BaCo2As2O8 (R-3)

The starting structure is Crystallography Open Database 2219457.

Method
VASP relaxed the atoms and the lattice in PBE+U, with PBE PAW potentials (O, Co, As, Ba_sv_GW), a 520 eV cutoff, Gaussian smearing of 0.05 eV, U = 3.32 eV on Co d and 5×5×5 k-points along the computed cell's own vectors. r2SCAN was run once at that geometry, with no U, from the same starting spins. The spins are collinear and spin–orbit coupling is left out, so no moment has an orbital part. An atom's moment is the part within a sphere round it, so the atoms' moments needn't add up to the cell's. In a test, such moments on V to Ni lay typically 0.2 to 0.4 μB from measured ordered moments. In a test, a search of spin orders like the one below ended with antiparallel spins for three in four known antiferromagnets, and with parallel ones for seven in eight ferromagnets.

Computing times, on virtual CPUs of a shared Intel Xeon server
Method | k-points | Work | Runs | Total CPU time
PBE+U (VASP) | 5×5×5 | 1 cell of 13 atoms, relaxed | 7 | 2.5 h
r2SCAN (VASP) | 5×5×5 | 1 cell of 13 atoms, fixed geometry | 1 | 16 min
A total includes any relaxation, mostly from another method's geometry, and further runs for band edges, spin states, other properties or references, whose cells and meshes can differ.

The PBE+U formation energy is against the pure elements, each relaxed by the same method but with no U on Co. It includes the fitted corrections of Wang et al. (2021) that the Materials Project uses: −0.687 eV for each O and −1.638 eV for each Co. In a test on known compounds, such values lay typically 0.05 eV per atom from measured enthalpies, and over 0.18 in one case of ten. It doesn't show whether the crystal is stable against other compounds.

Structure
The crystal is trigonal (R-3). Its 13-atom cell in fractional coordinates:
a, b, c = 5.059, 5.059, 8.549 Å; α, β, γ = 90°, 107.21°, 120°
O 0.7133 0.3567 0.07
O 0.2867 0.6433 0.93
O 0.2213 0.7831 0.3472
O 0.564 0.4382 0.3472
O 0.9089 0.1258 0.3472
O 0.7787 0.2169 0.6528
O 0.436 0.5618 0.6528
O 0.0911 0.8742 0.6528
Co 0.3396 0.1698 0.5094
Co 0.6604 0.8302 0.4906
As 0.8539 0.427 0.2809
As 0.1461 0.573 0.7191
Ba 0 0 0

Spin moments in μB, in the same order of atoms:
PBE+U: 0.02 0.02 0.06 0.06 0.06 0.06 0.06 0.06 2.72 2.72 0.02 0.02 0.00
r2SCAN: 0.03 0.03 0.07 0.07 0.07 0.07 0.07 0.07 2.69 2.69 0.02 0.02 0.00

Results
Property | Method and value
Net spin moment of the 13-atom cell | PBE+U gives 6.00 μB, r2SCAN gives 6.00 μB
Formation energy | PBE+U gives −1.982 eV/atom
Volume | PBE+U gives 13.70 Å³ per atom

In PBE+U the state given has parallel spins, and a gap at the computed k-points. Its spins started with sizes of 4 μB on Co. The crystal was first relaxed from a start with parallel spins, and two other patterns of signs were then tried at that geometry. The first state is the one given. The nearest other had antiparallel spins that cancel, and lay within 1 meV per atom of Co of it, above or below. So small a difference leaves the true order open. The relaxation kept the symmetry of the atoms and their starting spins. Any distortions of under 0.02 Å were then averaged out.

Experiment
The measured lattice constant a is 5.0038 Å (Ferrenti et al., 2023; one of 2 reports), while PBE+U gives 5.059 Å. The measured lattice constant c is 23.4908 Å (Ferrenti et al., 2023; one of 2 reports), while PBE+U gives 24.104 Å. The measured ordered moment of Co is 2.5 μB at 2 K (Safari et al., 2024; one of 2 reports; it includes the orbital moment), while PBE+U gives 2.73 μB.